Relaxed structures: TaNbN2

Hydrostatic pressure was applied to TaNbN2. The atoms and the lattice relaxed at each pressure.

TaNbN2 (P3m1), unstable to distortion according to a learned potential, relaxed in r2SCAN (VASP):
{"group": "P3m1", "cell": {"a": 3.157, "c": 18.161}, "sites": [["N", "1b", "1/3", "2/3", 0.1177], ["N", "1b", "1/3", "2/3", 0.4531], ["N", "1b", "1/3", "2/3", 0.785], ["N", "1c", "2/3", "1/3", 0.2845], ["N", "1c", "2/3", "1/3", 0.6177], ["N", "1c", "2/3", "1/3", 0.9527], ["Nb", "1b", "1/3", "2/3", 0.3438], ["Nb", "1b", "1/3", "2/3", 0.6768], ["Nb", "1c", "2/3", "1/3", 0.843], ["Ta", "1b", "1/3", "2/3", 0.0091], ["Ta", "1c", "2/3", "1/3", 0.1768], ["Ta", "1c", "2/3", "1/3", 0.5097]]}

TaNbN2 (P3m1), unstable to distortion according to a learned potential, relaxed in PBEsol (VASP):
{"group": "P3m1", "cell": {"a": 3.138, "c": 18.053}, "sites": [["N", "1b", "1/3", "2/3", 0.1182], ["N", "1b", "1/3", "2/3", 0.4531], ["N", "1b", "1/3", "2/3", 0.7853], ["N", "1c", "2/3", "1/3", 0.2851], ["N", "1c", "2/3", "1/3", 0.6184], ["N", "1c", "2/3", "1/3", 0.9524], ["Nb", "1b", "1/3", "2/3", 0.3433], ["Nb", "1b", "1/3", "2/3", 0.6765], ["Nb", "1c", "2/3", "1/3", 0.8424], ["Ta", "1b", "1/3", "2/3", 0.0089], ["Ta", "1c", "2/3", "1/3", 0.1767], ["Ta", "1c", "2/3", "1/3", 0.5096]]}

TaNbN2 (P3m1), at 2.5 GPa, relaxed in r2SCAN (VASP):
{"group": "P3m1", "cell": {"a": 3.142, "c": 18.144}, "sites": [["N", "1b", "1/3", "2/3", 0.1177], ["N", "1b", "1/3", "2/3", 0.4529], ["N", "1b", "1/3", "2/3", 0.7849], ["N", "1c", "2/3", "1/3", 0.2845], ["N", "1c", "2/3", "1/3", 0.6178], ["N", "1c", "2/3", "1/3", 0.9525], ["Nb", "1b", "1/3", "2/3", 0.3438], ["Nb", "1b", "1/3", "2/3", 0.6769], ["Nb", "1c", "2/3", "1/3", 0.8431], ["Ta", "1b", "1/3", "2/3", 0.0092], ["Ta", "1c", "2/3", "1/3", 0.1769], ["Ta", "1c", "2/3", "1/3", 0.5099]]}

TaNbN2 (P3m1), at 2.5 GPa, relaxed in PBEsol (VASP):
{"group": "P3m1", "cell": {"a": 3.124, "c": 18.036}, "sites": [["N", "1b", "1/3", "2/3", 0.1181], ["N", "1b", "1/3", "2/3", 0.4529], ["N", "1b", "1/3", "2/3", 0.7852], ["N", "1c", "2/3", "1/3", 0.2851], ["N", "1c", "2/3", "1/3", 0.6184], ["N", "1c", "2/3", "1/3", 0.9522], ["Nb", "1b", "1/3", "2/3", 0.3434], ["Nb", "1b", "1/3", "2/3", 0.6766], ["Nb", "1c", "2/3", "1/3", 0.8425], ["Ta", "1b", "1/3", "2/3", 0.009], ["Ta", "1c", "2/3", "1/3", 0.1768], ["Ta", "1c", "2/3", "1/3", 0.5098]]}

TaNbN2 (P3m1), at 5 GPa, relaxed in r2SCAN (VASP):
{"group": "P3m1", "cell": {"a": 3.128, "c": 18.127}, "sites": [["N", "1b", "1/3", "2/3", 0.1176], ["N", "1b", "1/3", "2/3", 0.4527], ["N", "1b", "1/3", "2/3", 0.7848], ["N", "1c", "2/3", "1/3", 0.2845], ["N", "1c", "2/3", "1/3", 0.6178], ["N", "1c", "2/3", "1/3", 0.9523], ["Nb", "1b", "1/3", "2/3", 0.3439], ["Nb", "1b", "1/3", "2/3", 0.6769], ["Nb", "1c", "2/3", "1/3", 0.8431], ["Ta", "1b", "1/3", "2/3", 0.0094], ["Ta", "1c", "2/3", "1/3", 0.177], ["Ta", "1c", "2/3", "1/3", 0.51]]}

TaNbN2 (P3m1), at 5 GPa, relaxed in PBEsol (VASP):
{"group": "P3m1", "cell": {"a": 3.11, "c": 18.023}, "sites": [["N", "1b", "1/3", "2/3", 0.118], ["N", "1b", "1/3", "2/3", 0.4527], ["N", "1b", "1/3", "2/3", 0.7851], ["N", "1c", "2/3", "1/3", 0.2851], ["N", "1c", "2/3", "1/3", 0.6184], ["N", "1c", "2/3", "1/3", 0.9521], ["Nb", "1b", "1/3", "2/3", 0.3435], ["Nb", "1b", "1/3", "2/3", 0.6767], ["Nb", "1c", "2/3", "1/3", 0.8426], ["Ta", "1b", "1/3", "2/3", 0.0091], ["Ta", "1c", "2/3", "1/3", 0.1769], ["Ta", "1c", "2/3", "1/3", 0.5099]]}

TaNbN2 (P3m1), at 10 GPa, relaxed in r2SCAN (VASP):
{"group": "P3m1", "cell": {"a": 3.102, "c": 18.097}, "sites": [["N", "1b", "1/3", "2/3", 0.1176], ["N", "1b", "1/3", "2/3", 0.4522], ["N", "1b", "1/3", "2/3", 0.7847], ["N", "1c", "2/3", "1/3", 0.2845], ["N", "1c", "2/3", "1/3", 0.6178], ["N", "1c", "2/3", "1/3", 0.9519], ["Nb", "1b", "1/3", "2/3", 0.344], ["Nb", "1b", "1/3", "2/3", 0.6771], ["Nb", "1c", "2/3", "1/3", 0.8433], ["Ta", "1b", "1/3", "2/3", 0.0096], ["Ta", "1c", "2/3", "1/3", 0.1772], ["Ta", "1c", "2/3", "1/3", 0.5103]]}

TaNbN2 (P3m1), at 10 GPa, relaxed in PBEsol (VASP):
{"group": "P3m1", "cell": {"a": 3.083, "c": 18.001}, "sites": [["N", "1b", "1/3", "2/3", 0.1178], ["N", "1b", "1/3", "2/3", 0.4523], ["N", "1b", "1/3", "2/3", 0.7849], ["N", "1c", "2/3", "1/3", 0.285], ["N", "1c", "2/3", "1/3", 0.6184], ["N", "1c", "2/3", "1/3", 0.9518], ["Nb", "1b", "1/3", "2/3", 0.3436], ["Nb", "1b", "1/3", "2/3", 0.6769], ["Nb", "1c", "2/3", "1/3", 0.8428], ["Ta", "1b", "1/3", "2/3", 0.0093], ["Ta", "1c", "2/3", "1/3", 0.1771], ["Ta", "1c", "2/3", "1/3", 0.5102]]}
